Relaxed structures: PbSe

Biaxial strain was applied to a sheet of PbSe in its plane. Positive strain is tensile. Only the atoms relaxed in the strained cells.

A sheet of PbSe, -1.2% biaxial strain in its plane, relaxed in PBE (GPAW):
4
Lattice="4.3502 0 0 0 4.3502 0 0 0 15.8657" pbc="T T F"
Se 3.263 1.885 6.491
Pb 1.088 4.06 6.542
Pb 3.263 1.885 9.324
Se 1.088 4.06 9.375

A sheet of PbSe, +1.2% biaxial strain in its plane, relaxed in PBE (GPAW):
4
Lattice="4.4559 0 0 0 4.4559 0 0 0 15.8657" pbc="T T F"
Se 3.342 1.931 6.499
Pb 1.114 4.159 6.558
Pb 3.342 1.931 9.307
Se 1.114 4.159 9.366

A sheet of PbSe, +2.4% biaxial strain in its plane, relaxed in PBE (GPAW):
4
Lattice="4.5087 0 0 0 4.5087 0 0 0 15.8657" pbc="T T F"
Se 3.382 1.954 6.503
Pb 1.127 4.208 6.566
Pb 3.382 1.954 9.299
Se 1.127 4.208 9.363
